Relaxed structures: Ag2GeS3

In Ag2GeS3, one Ag atom in 12 was replaced by Ru or Pd. All runs used one cell of 36 atoms, in which the atoms and the lattice relaxed.

Ag2GeS3 (Cm), relaxed in rMS-RPBEl (VASP):
{"group": "Cm", "cell": {"a": 7.09, "b": 11.878, "c": 6.512, "beta": 90.07}, "sites": [["Ag", "4b", 0.1384, 0.1548, 0.0042], ["Ag", "4b", 0.3612, 0.3463, 0.5033], ["Ge", "2a", 0.1539, 0.5, 0.9703], ["Ge", "2a", 0.3466, 0, 0.4714], ["S", "2a", 0.1449, 0.5, 0.3342], ["S", "2a", 0.3548, 0, 0.8349], ["S", "4b", 0.2012, 0.1562, 0.3875], ["S", "4b", 0.2991, 0.3437, 0.8866]]}

Ru substituting for Ag in Ag2GeS3 (Cm), 1 in 12, relaxed in r2SCAN (our DFT code):
36
Lattice="5.7403 3.3905 6.3162 -5.7985 3.4662 6.3288 0.0354 -7.2422 6.5222" pbc="T T T"
S -1.814 1.274 2.475
S 0.041 -4.644 5.44
S 0.072 2.389 5.422
S -1.77 -1.478 5.587
S -4.032 2.055 5.637
S 3.663 1.733 5.788
S 1.98 -1.474 5.917
Ru 1.548 0.787 6.085
Ge 0.017 -2.531 6.301
Ag -1.771 0.923 6.292
S 1.66 1.149 8.372
S -0.157 4.424 8.497
S -0.031 -2.72 8.61
S -5.62 0.835 8.568
S -2.01 1.298 8.813
S -3.935 -2.366 8.893
S 3.925 -2.304 8.892
S 1.906 -5.797 8.989
Ge -0.096 2.255 9.239
Ag 3.873 2.145 9.339
Ge 0.011 -4.841 9.535
Ag -1.798 -1.058 9.585
Ag 1.75 -0.984 9.694
Ag -3.891 2.768 9.93
S 0.099 2.231 11.57
S -1.836 -1.706 12.046
S 1.879 -1.738 12.091
Ge -0.089 4.323 12.534
Ge -0.002 -2.676 12.704
Ag 1.852 0.694 12.696
Ag 4.058 -3.005 12.775
Ag -4.073 -2.79 12.848
Ag -1.562 0.671 12.757
Ge 0.008 2.131 15.752
Ag 1.784 -1.36 15.979
Ag -1.791 -1.01 16.379

Ru substituting for Ag in Ag2GeS3 (Cm), 1 in 12, relaxed in PBEsol (our DFT code):
36
Lattice="5.7526 3.3187 6.4577 -5.8359 3.3984 6.4904 0.0291 -6.8905 6.5676" pbc="T T T"
S -1.879 1.206 2.439
S 1.765 1.243 2.486
S 0.018 -4.404 5.456
S -1.918 -1.299 5.692
S 3.834 1.974 5.726
S -3.989 2.171 5.749
S 0.134 2.199 5.652
S 1.966 -1.052 5.836
Ge -0.016 -2.238 6.329
Ag -1.89 1.035 6.52
Ru 1.92 1.072 6.465
S -0.004 -2.53 8.665
S 1.808 1.104 8.681
S -0.095 4.342 8.663
S 3.914 -2.251 9.02
S -1.935 1.179 9.005
S -3.948 -2.219 9.085
Ge -0.049 2.192 9.514
Ge -0.044 -4.596 9.717
Ag 3.897 2.18 9.7
Ag -1.737 -1.161 9.811
Ag 1.762 -1.141 9.809
Ag -3.991 2.334 9.864
S -0.021 2.271 11.906
S -1.874 -1.402 12.266
S 1.807 -1.393 12.258
Ge -0.026 4.366 12.814
Ge -0.032 -2.454 12.887
Ag 3.949 -2.5 12.983
Ag -1.854 0.959 13.036
Ag -4.06 -2.353 13.091
Ag 1.748 0.952 13.1
S -0.028 4.269 15.197
Ge -0.045 2.147 16.073
Ag 1.807 -1.278 16.302
Ag -1.906 -1.185 16.317

Ru substituting for Ag in Ag2GeS3 (Cm), 1 in 12, relaxed in HSE06 (our DFT code):
36
Lattice="5.8311 3.433 6.323 -5.8944 3.5117 6.3384 0.0364 -7.2024 6.4587" pbc="T T T"
S -1.829 1.314 2.497
S 0.049 -4.606 5.416
S 0.081 2.468 5.406
S -1.751 -1.443 5.573
S -4.127 2.094 5.672
S 3.72 1.771 5.788
S 1.979 -1.422 5.922
Ru 1.566 0.852 6.061
Ge 0.034 -2.494 6.273
Ag -1.798 0.974 6.283
S 1.66 1.211 8.355
S -5.755 0.877 8.541
S -0.106 4.467 8.493
S -0.046 -2.676 8.586
S -2.004 1.363 8.807
S -4.03 -2.29 8.898
S 4.03 -2.276 8.89
S 1.884 -5.761 8.953
Ge -0.087 2.304 9.223
Ag 3.908 2.197 9.314
Ge 0.006 -4.789 9.483
Ag -1.873 -1.026 9.549
Ag 1.828 -1.003 9.581
Ag -3.959 2.752 9.885
S 0.096 2.333 11.549
S -1.824 -1.587 12.039
S 1.877 -1.582 12.05
Ge -0.12 4.424 12.517
Ge 0.021 -2.567 12.639
Ag 4 -2.907 12.733
Ag -1.631 0.815 12.738
Ag 1.926 0.856 12.712
Ag -4.051 -2.687 12.79
Ge -0.004 2.232 15.755
Ag 1.847 -1.271 15.955
Ag -1.838 -1.031 16.244

Pd substituting for Ag in Ag2GeS3 (Cm), 1 in 12, relaxed in r2SCAN (our DFT code):
36
Lattice="5.7911 3.4593 6.4352 -5.824 3.5133 6.4361 0.0311 -7.0965 6.5015" pbc="T T T"
S 0.004 -4.523 5.421
S 0.117 2.51 5.359
S -1.806 -1.378 5.729
S 1.889 -1.335 5.807
S 3.859 1.938 5.786
S -3.976 2.068 5.758
Ge 0.038 -2.401 6.291
Ag -1.609 1.033 6.442
Pd 1.656 1.013 6.382
S 0.016 -2.573 8.621
S -0.041 4.462 8.587
S 1.791 1.298 8.802
S 1.848 -5.716 8.929
S -1.89 1.357 8.941
S -1.817 -5.736 8.984
S -3.968 -2.205 9.006
S 3.963 -2.25 9.015
Ge 0.019 -4.684 9.506
Ge -0.017 2.343 9.454
Ag -1.756 -1.022 9.695
Ag 3.958 2.405 9.662
Ag 1.787 -1.004 9.763
Ag -4.068 2.558 9.767
S 0.001 2.409 11.814
S -1.823 -1.469 12.181
S 1.878 -1.456 12.232
Ge 0.022 -2.478 12.745
Ge -0.039 4.499 12.724
Ag 4.046 -2.726 12.915
Ag -4.059 -2.598 12.866
Ag 1.798 0.954 12.941
Ag -1.797 0.916 12.955
S -0.005 4.399 15.07
Ge -0.014 2.298 15.96
Ag 1.788 -1.141 16.209
Ag -1.797 -1.113 16.264

Pd substituting for Ag in Ag2GeS3 (Cm), 1 in 12, relaxed in PBEsol (our DFT code):
36
Lattice="5.7508 3.4108 6.4396 -5.7607 3.443 6.4313 0.0236 -6.9143 6.4682" pbc="T T T"
S 1.824 1.282 2.447
S -1.851 1.267 2.457
S 0.005 -4.436 5.395
S 0.119 2.431 5.375
S -1.831 -1.274 5.706
S -3.899 2.113 5.724
S 1.886 -1.198 5.751
S 3.807 2.021 5.779
Ge 0.038 -2.29 6.249
Ag -1.642 1.094 6.46
Pd 1.709 1.09 6.456
S 0.02 -2.465 8.59
S -0.032 4.42 8.586
S 1.843 1.238 8.806
S -1.86 1.28 8.92
S -3.894 -2.199 8.963
S 3.915 -2.232 8.97
Ge 0.015 2.291 9.447
Ge 0.008 -4.582 9.488
Ag -1.741 -1.066 9.692
Ag 1.785 -1.056 9.724
Ag 3.941 2.322 9.692
Ag -3.996 2.394 9.727
S 0.007 2.382 11.814
S -1.838 -1.321 12.147
S 1.876 -1.317 12.17
Ge 0.015 -2.354 12.7
Ge -0.017 4.493 12.702
Ag 4.005 -2.503 12.9
Ag -3.993 -2.426 12.888
Ag -1.797 1.027 12.937
Ag 1.788 1.036 12.946
S 0.005 4.376 15.057
Ge 0.007 2.256 15.928
Ag 1.793 -1.152 16.174
Ag -1.795 -1.129 16.235
